Relaxed structures: Zr3Rh2AuAl3

In Zr3Rh2AuAl3, every Rh atom was replaced by Cu or Ag. Each began in the structure of Zr3Rh2AuAl3, and the atoms and the lattice relaxed within its symmetry.

Zr3Rh2AuAl3 (P-62m), relaxed in LDA (VASP):
{"group": "P-62m", "cell": {"a": 7.155, "c": 3.454}, "sites": [["Al", "3g", 0, 0.7302, 0.5], ["Au", "1a", 0, 0, 0], ["Rh", "2d", "1/3", "2/3", 0.5], ["Zr", "3f", 0, 0.4046, 0]]}

Zr3Rh2AuAl3 (P-62m), relaxed in SCAN (VASP):
{"group": "P-62m", "cell": {"a": 7.149, "c": 3.537}, "sites": [["Al", "3g", 0, 0.7362, 0.5], ["Au", "1a", 0, 0, 0], ["Rh", "2d", "1/3", "2/3", 0.5], ["Zr", "3f", 0, 0.4083, 0]]}

Zr3Rh2AuAl3 (P-62m), relaxed in rMS-RPBEl (VASP):
{"group": "P-62m", "cell": {"a": 7.263, "c": 3.492}, "sites": [["Al", "3g", 0, 0.7312, 0.5], ["Au", "1a", 0, 0, 0], ["Rh", "2d", "1/3", "2/3", 0.5], ["Zr", "3f", 0, 0.4046, 0]]}

Zr3Rh2AuAl3 (P-62m), relaxed in HSE06 (our DFT code):
{"group": "P-62m", "cell": {"a": 7.263, "c": 3.453}, "sites": [["Al", "3g", 0, 0.7298, 0.5], ["Au", "1a", 0, 0, 0], ["Rh", "2d", "1/3", "2/3", 0.5], ["Zr", "3f", 0, 0.4042, 0]]}

Zr3Rh2AuAl3 (P-62m), relaxed in vdW-DF-cx (SIESTA):
{"group": "P-62m", "cell": {"a": 7.245, "c": 3.475}, "sites": [["Al", "3g", 0, 0.7296, 0.5], ["Au", "1a", 0, 0, 0], ["Rh", "2d", "1/3", "2/3", 0.5], ["Zr", "3f", 0, 0.4043, 0]]}

Zr3Cu2AuAl3 (P-62m), relaxed in PBEsol (our DFT code):
{"group": "P-62m", "cell": {"a": 6.592, "c": 4.043}, "sites": [["Al", "3g", 0, 0.7435, 0.5], ["Au", "1a", 0, 0, 0], ["Cu", "2d", "1/3", "2/3", 0.5], ["Zr", "3f", 0, 0.4261, 0]]}

Zr3Cu2AuAl3 (P-62m), relaxed in LDA (VASP):
{"group": "P-62m", "cell": {"a": 6.548, "c": 4.012}, "sites": [["Al", "3g", 0, 0.7431, 0.5], ["Au", "1a", 0, 0, 0], ["Cu", "2d", "1/3", "2/3", 0.5], ["Zr", "3f", 0, 0.4258, 0]]}

Zr3Cu2AuAl3 (P-62m), relaxed in SCAN (VASP):
{"group": "P-62m", "cell": {"a": 6.602, "c": 4.042}, "sites": [["Al", "3g", 0, 0.7456, 0.5], ["Au", "1a", 0, 0, 0], ["Cu", "2d", "1/3", "2/3", 0.5], ["Zr", "3f", 0, 0.4259, 0]]}

Zr3Cu2AuAl3 (P-62m), relaxed in rMS-RPBEl (VASP):
{"group": "P-62m", "cell": {"a": 6.651, "c": 4.065}, "sites": [["Al", "3g", 0, 0.7448, 0.5], ["Au", "1a", 0, 0, 0], ["Cu", "2d", "1/3", "2/3", 0.5], ["Zr", "3f", 0, 0.4254, 0]]}

Zr3Cu2AuAl3 (P-62m), relaxed in HSE06 (our DFT code):
{"group": "P-62m", "cell": {"a": 6.631, "c": 4.08}, "sites": [["Al", "3g", 0, 0.7453, 0.5], ["Au", "1a", 0, 0, 0], ["Cu", "2d", "1/3", "2/3", 0.5], ["Zr", "3f", 0, 0.4276, 0]]}

Zr3Cu2AuAl3 (P-62m), relaxed in vdW-DF-cx (SIESTA):
{"group": "P-62m", "cell": {"a": 6.614, "c": 4.062}, "sites": [["Al", "3g", 0, 0.7433, 0.5], ["Au", "1a", 0, 0, 0], ["Cu", "2d", "1/3", "2/3", 0.5], ["Zr", "3f", 0, 0.4274, 0]]}

Zr3Ag2AuAl3 (P-62m), relaxed in PBEsol (our DFT code):
{"group": "P-62m", "cell": {"a": 7.461, "c": 3.409}, "sites": [["Ag", "2d", "1/3", "2/3", 0.5], ["Al", "3g", 0, 0.7281, 0.5], ["Au", "1a", 0, 0, 0], ["Zr", "3f", 0, 0.385, 0]]}

Zr3Ag2AuAl3 (P-62m), relaxed in LDA (VASP):
{"group": "P-62m", "cell": {"a": 7.381, "c": 3.409}, "sites": [["Ag", "2d", "1/3", "2/3", 0.5], ["Al", "3g", 0, 0.7292, 0.5], ["Au", "1a", 0, 0, 0], ["Zr", "3f", 0, 0.3866, 0]]}

Zr3Ag2AuAl3 (P-62m), relaxed in rMS-RPBEl (VASP):
{"group": "P-62m", "cell": {"a": 7.477, "c": 3.479}, "sites": [["Ag", "2d", "1/3", "2/3", 0.5], ["Al", "3g", 0, 0.7314, 0.5], ["Au", "1a", 0, 0, 0], ["Zr", "3f", 0, 0.3867, 0]]}

Zr3Ag2AuAl3 (P-62m), relaxed in HSE06 (our DFT code):
{"group": "P-62m", "cell": {"a": 7.541, "c": 3.402}, "sites": [["Ag", "2d", "1/3", "2/3", 0.5], ["Al", "3g", 0, 0.7299, 0.5], ["Au", "1a", 0, 0, 0], ["Zr", "3f", 0, 0.3852, 0]]}

Zr3Ag2AuAl3 (P-62m), relaxed in vdW-DF-cx (SIESTA):
{"group": "P-62m", "cell": {"a": 7.546, "c": 3.368}, "sites": [["Ag", "2d", "1/3", "2/3", 0.5], ["Al", "3g", 0, 0.726, 0.5], ["Au", "1a", 0, 0, 0], ["Zr", "3f", 0, 0.3844, 0]]}

Zr3Ag2AuAl3 (P-62m), held on the lattice of Zr3Rh2AuAl3, relaxed in r2SCAN (our DFT code):
{"group": "P-62m", "cell": {"a": 7.265, "c": 3.477}, "sites": [["Ag", "2d", "1/3", "2/3", 0.5], ["Al", "3g", 0, 0.7334, 0.5], ["Au", "1a", 0, 0, 0], ["Zr", "3f", 0, 0.3902, 0]]}

Zr3Ag2AuAl3 (P-62m), held on the lattice of Zr3Rh2AuAl3, relaxed in PBEsol (our DFT code):
{"group": "P-62m", "cell": {"a": 7.219, "c": 3.456}, "sites": [["Ag", "2d", "1/3", "2/3", 0.5], ["Al", "3g", 0, 0.7318, 0.5], ["Au", "1a", 0, 0, 0], ["Zr", "3f", 0, 0.3898, 0]]}

Zr3Ag2AuAl3 (P-62m), held on the lattice of Zr3Rh2AuAl3, relaxed in LDA (VASP):
{"group": "P-62m", "cell": {"a": 7.156, "c": 3.454}, "sites": [["Ag", "2d", "1/3", "2/3", 0.5], ["Al", "3g", 0, 0.7325, 0.5], ["Au", "1a", 0, 0, 0], ["Zr", "3f", 0, 0.391, 0]]}

Zr3Ag2AuAl3 (P-62m), held on the lattice of Zr3Rh2AuAl3, relaxed in SCAN (VASP):
{"group": "P-62m", "cell": {"a": 7.143, "c": 3.542}, "sites": [["Ag", "2d", "1/3", "2/3", 0.5], ["Al", "3g", 0, 0.7386, 0.5], ["Au", "1a", 0, 0, 0], ["Zr", "3f", 0, 0.394, 0]]}

Zr3Ag2AuAl3 (P-62m), held on the lattice of Zr3Rh2AuAl3, relaxed in rMS-RPBEl (VASP):
{"group": "P-62m", "cell": {"a": 7.263, "c": 3.492}, "sites": [["Ag", "2d", "1/3", "2/3", 0.5], ["Al", "3g", 0, 0.7337, 0.5], ["Au", "1a", 0, 0, 0], ["Zr", "3f", 0, 0.3904, 0]]}

Zr3Ag2AuAl3 (P-62m), held on the lattice of Zr3Rh2AuAl3, relaxed in HSE06 (our DFT code):
{"group": "P-62m", "cell": {"a": 7.264, "c": 3.453}, "sites": [["Ag", "2d", "1/3", "2/3", 0.5], ["Al", "3g", 0, 0.733, 0.5], ["Au", "1a", 0, 0, 0], ["Zr", "3f", 0, 0.39, 0]]}

Zr3Ag2AuAl3 (P-62m), held on the lattice of Zr3Rh2AuAl3, relaxed in vdW-DF-cx (SIESTA):
{"group": "P-62m", "cell": {"a": 7.245, "c": 3.475}, "sites": [["Ag", "2d", "1/3", "2/3", 0.5], ["Al", "3g", 0, 0.7318, 0.5], ["Au", "1a", 0, 0, 0], ["Zr", "3f", 0, 0.3911, 0]]}
